Relaxed structures: AgCrHfS4

In AgCrHfS4, every Hf atom was replaced by Ti, Zr or Sn. Each began in the structure of AgCrHfS4, and the atoms and the lattice relaxed within its symmetry.

AgCrTiS4 (P2/m), spin-polarized, relaxed in PBEsol (VASP):
{"group": "P2/m", "cell": {"a": 5.803, "b": 3.413, "c": 6.361, "beta": 92.3}, "sites": [["Ag", "1g", 0.5, 0, 0.5], ["Cr", "1d", 0.5, 0, 0], ["S", "2m", 0.1748, 0, 0.2204], ["S", "2n", 0.3294, 0.5, 0.7833], ["Ti", "1b", 0, 0.5, 0]]}

AgCrZrS4 (P2/m), spin-polarized, relaxed in PBEsol (VASP):
{"group": "P2/m", "cell": {"a": 6.028, "b": 3.549, "c": 6.358, "beta": 91.34}, "sites": [["Ag", "1g", 0.5, 0, 0.5], ["Cr", "1d", 0.5, 0, 0], ["S", "2m", 0.1826, 0, 0.2291], ["S", "2n", 0.3459, 0.5, 0.7823], ["Zr", "1b", 0, 0.5, 0]]}

AgCrTiS4 (P2/m), held on the lattice of AgCrHfS4, spin-polarized, relaxed in PBEsol (VASP):
{"group": "P2/m", "cell": {"a": 6.005, "b": 3.537, "c": 6.354, "beta": 91.14}, "sites": [["Ag", "1g", 0.5, 0, 0.5], ["Cr", "1d", 0.5, 0, 0], ["S", "2m", 0.1728, 0, 0.2134], ["S", "2n", 0.3342, 0.5, 0.7882], ["Ti", "1b", 0, 0.5, 0]]}
